Relaxed structures: PtCo5Al6

Hydrostatic pressure was applied to PtCo5Al6. The atoms and the lattice relaxed at each pressure.

PtCo5Al6 (Cmmm), spin-polarized, relaxed in SOGGA (VASP):
{"group": "Cmmm", "cell": {"a": 4.038, "b": 12.117, "c": 5.761}, "sites": [["Al", "4l", 0, 0.5, 0.2357], ["Al", "8n", 0, 0.1718, 0.2439], ["Co", "2a", 0, 0, 0], ["Co", "4i", 0, 0.3344, 0], ["Co", "4j", 0, 0.3347, 0.5], ["Pt", "2d", 0, 0, 0.5]]}

PtCo5Al6 (Cmmm), at 2 GPa, spin-polarized, relaxed in r2SCAN (VASP):
{"group": "Cmmm", "cell": {"a": 4.046, "b": 12.139, "c": 5.758}, "sites": [["Al", "4l", 0, 0.5, 0.2355], ["Al", "8n", 0, 0.1719, 0.2436], ["Co", "2a", 0, 0, 0], ["Co", "4i", 0, 0.3344, 0], ["Co", "4j", 0, 0.3342, 0.5], ["Pt", "2d", 0, 0, 0.5]]}

PtCo5Al6 (Cmmm), at 2 GPa, spin-polarized, relaxed in PBEsol (VASP):
{"group": "Cmmm", "cell": {"a": 4.029, "b": 12.091, "c": 5.756}, "sites": [["Al", "4l", 0, 0.5, 0.2354], ["Al", "8n", 0, 0.1718, 0.2438], ["Co", "2a", 0, 0, 0], ["Co", "4i", 0, 0.3345, 0], ["Co", "4j", 0, 0.3344, 0.5], ["Pt", "2d", 0, 0, 0.5]]}

PtCo5Al6 (Cmmm), at 2 GPa, spin-polarized, relaxed in SOGGA (VASP):
{"group": "Cmmm", "cell": {"a": 4.023, "b": 12.075, "c": 5.744}, "sites": [["Al", "4l", 0, 0.5, 0.2356], ["Al", "8n", 0, 0.1718, 0.2439], ["Co", "2a", 0, 0, 0], ["Co", "4i", 0, 0.3344, 0], ["Co", "4j", 0, 0.3347, 0.5], ["Pt", "2d", 0, 0, 0.5]]}

PtCo5Al6 (Cmmm), at 4 GPa, spin-polarized, relaxed in r2SCAN (VASP):
{"group": "Cmmm", "cell": {"a": 4.032, "b": 12.097, "c": 5.739}, "sites": [["Al", "4l", 0, 0.5, 0.2355], ["Al", "8n", 0, 0.172, 0.2436], ["Co", "2a", 0, 0, 0], ["Co", "4i", 0, 0.3344, 0], ["Co", "4j", 0, 0.3342, 0.5], ["Pt", "2d", 0, 0, 0.5]]}

PtCo5Al6 (Cmmm), at 4 GPa, spin-polarized, relaxed in PBEsol (VASP):
{"group": "Cmmm", "cell": {"a": 4.015, "b": 12.051, "c": 5.738}, "sites": [["Al", "4l", 0, 0.5, 0.2354], ["Al", "8n", 0, 0.1719, 0.2438], ["Co", "2a", 0, 0, 0], ["Co", "4i", 0, 0.3345, 0], ["Co", "4j", 0, 0.3344, 0.5], ["Pt", "2d", 0, 0, 0.5]]}

PtCo5Al6 (Cmmm), at 4 GPa, spin-polarized, relaxed in SOGGA (VASP):
{"group": "Cmmm", "cell": {"a": 4.01, "b": 12.035, "c": 5.726}, "sites": [["Al", "4l", 0, 0.5, 0.2355], ["Al", "8n", 0, 0.1718, 0.2439], ["Co", "2a", 0, 0, 0], ["Co", "4i", 0, 0.3344, 0], ["Co", "4j", 0, 0.3347, 0.5], ["Pt", "2d", 0, 0, 0.5]]}

PtCo5Al6 (Cmmm), at 8 GPa, spin-polarized, relaxed in r2SCAN (VASP):
{"group": "Cmmm", "cell": {"a": 4.005, "b": 12.017, "c": 5.706}, "sites": [["Al", "4l", 0, 0.5, 0.2353], ["Al", "8n", 0, 0.172, 0.2436], ["Co", "2a", 0, 0, 0], ["Co", "4i", 0, 0.3344, 0], ["Co", "4j", 0, 0.3342, 0.5], ["Pt", "2d", 0, 0, 0.5]]}

PtCo5Al6 (Cmmm), at 8 GPa, spin-polarized, relaxed in PBEsol (VASP):
{"group": "Cmmm", "cell": {"a": 3.991, "b": 11.977, "c": 5.703}, "sites": [["Al", "4l", 0, 0.5, 0.2352], ["Al", "8n", 0, 0.1719, 0.2437], ["Co", "2a", 0, 0, 0], ["Co", "4i", 0, 0.3344, 0], ["Co", "4j", 0, 0.3344, 0.5], ["Pt", "2d", 0, 0, 0.5]]}

PtCo5Al6 (Cmmm), at 8 GPa, spin-polarized, relaxed in SOGGA (VASP):
{"group": "Cmmm", "cell": {"a": 3.986, "b": 11.962, "c": 5.692}, "sites": [["Al", "4l", 0, 0.5, 0.2354], ["Al", "8n", 0, 0.1719, 0.2438], ["Co", "2a", 0, 0, 0], ["Co", "4i", 0, 0.3344, 0], ["Co", "4j", 0, 0.3347, 0.5], ["Pt", "2d", 0, 0, 0.5]]}
